Relaxed structures: SnPt2Se6

Biaxial strain was applied to a sheet of SnPt2Se6 in its plane. Positive strain is tensile. Only the atoms relaxed in the strained cells.

A sheet of SnPt2Se6, relaxed in PBEsol (VASP):
9
Lattice="9.8345 0.0018 0 -0.7111 3.6699 0 0 0 15.9222" pbc="T T F"
Se 8.266 1.602 6.454
Se 2.274 0.441 6.585
Se 4.905 2.854 6.658
Sn 0 0 7.961
Pt 6.298 1.22 7.95
Pt 2.826 2.451 7.972
Se 4.219 0.817 9.264
Se 6.849 3.231 9.337
Se 0.858 2.07 9.468

A sheet of SnPt2Se6, +0.5% biaxial strain in its plane, relaxed in PBEsol (VASP):
9
Lattice="9.8836 0.0017 0 -0.7147 3.6883 0 0 0 15.9222" pbc="T T F"
Se 8.304 1.609 6.464
Se 2.288 0.443 6.595
Se 4.929 2.869 6.667
Sn 0 0 7.961
Pt 6.328 1.226 7.95
Pt 2.841 2.464 7.972
Se 4.239 0.821 9.255
Se 6.881 3.247 9.328
Se 0.865 2.081 9.459

A sheet of SnPt2Se6, +1% biaxial strain in its plane, relaxed in PBEsol (VASP):
9
Lattice="9.9328 0.0017 0 -0.7182 3.7067 0 0 0 15.9222" pbc="T T F"
Se 8.342 1.616 6.473
Se 2.302 0.446 6.603
Se 4.954 2.883 6.676
Sn 0 0 7.961
Pt 6.359 1.232 7.951
Pt 2.856 2.476 7.972
Se 4.26 0.826 9.247
Se 6.912 3.262 9.319
Se 0.873 2.092 9.449

A sheet of SnPt2Se6, +2% biaxial strain in its plane, relaxed in PBEsol (VASP):
9
Lattice="10.0311 0.0017 0 -0.7253 3.7434 0 0 0 15.9222" pbc="T T F"
Se 8.418 1.631 6.491
Se 2.331 0.452 6.621
Se 5.003 2.911 6.693
Sn 0 0 7.961
Pt 6.42 1.244 7.951
Pt 2.886 2.501 7.971
Se 4.303 0.834 9.23
Se 6.975 3.294 9.302
Se 0.888 2.114 9.431
